Trigonal RbLi2SbCl6 from first principles

This crystal was derived from RbLi2BiCl6 (R-3) by replacing Bi by Sb.

Structure relaxed by PBEsol in the program VASP. Also run on that structure: the hybrid HSE06 (VASP). Relaxed separately: the machine-learned potential SevenNet-l3i5.

Computing times, on virtual CPUs of a shared Intel Xeon server
Method | k-points | One run
PBEsol (VASP) | 5×5×5 | 3 min on 1 CPU
DD-RSH-CAM (VASP) | 3×3×3 | 3.5 min on 8 CPUs
HSE06 (VASP) | 3×3×3 | 3.4 min on 8 CPUs
SevenNet-l3i5 | n/a | under 1 s on 1 CPU
One run is the wall time to compute the 10-atom cell from scratch, at fixed geometry with those k-points, plus any analysis of its bands, orbitals and charges, which differs between methods. One run of DD-RSH-CAM (VASP) leaves out the run for its permittivity. Semilocal runs correct the energies, forces and stresses of HSE06 (VASP) for a coarse k-mesh, and a single run's time leaves them out.

Spin-orbit coupling is left out of the properties listed below, though the crystal holds Sb. The HSE06 k-mesh is coarse, which can put its gap about 0.05 eV off.

The crystal is trigonal (R-3). Its primitive cell in fractional coordinates:
a, b, c = 6.496, 6.496, 8.676 Å; α, β, γ = 90°, 111.99°, 60°
Li 0.3399 0.83 0.5099
Li 0.6601 0.17 0.4901
Cl 0.535 0.9036 0.317
Cl 0.465 0.0964 0.683
Cl 0.8784 0.218 0.317
Cl 0.1216 0.782 0.683
Cl 0.2206 0.5614 0.317
Cl 0.7794 0.4386 0.683
Rb 0 0 0
Sb 0 0.5 0.5

Property | PBEsol | HSE06 | SevenNet-l3i5
Band gap (eV) | 3.22 | 4.16 | n/a
Formation energy (eV/atom) | −1.531 | n/a | −1.518
Volume per atom (Å³) | 28.59 | n/a | 30.37
Bulk modulus (GPa) | 15 | n/a | 13
Harmonic-mean electron mass (m_e) | 0.964 | 0.996 | n/a
Harmonic-mean hole mass (m_e) | n/a | 4.62 | n/a

In PBEsol the gap is nearly direct; the valence edge is mainly Cl p and Sb s; the conduction edge is mainly Sb p and Cl p. The hybrid DD-RSH-CAM in the program VASP disagrees on the band gap, giving 5.54 eV. r2SCAN in the program VASP has no result, as its relaxation didn't settle in 14 steps. mBEEF in the program VASP has no result, as its relaxation didn't settle in 14 steps.

At 0 K, PBEsol finds no imaginary vibration at the zone centre.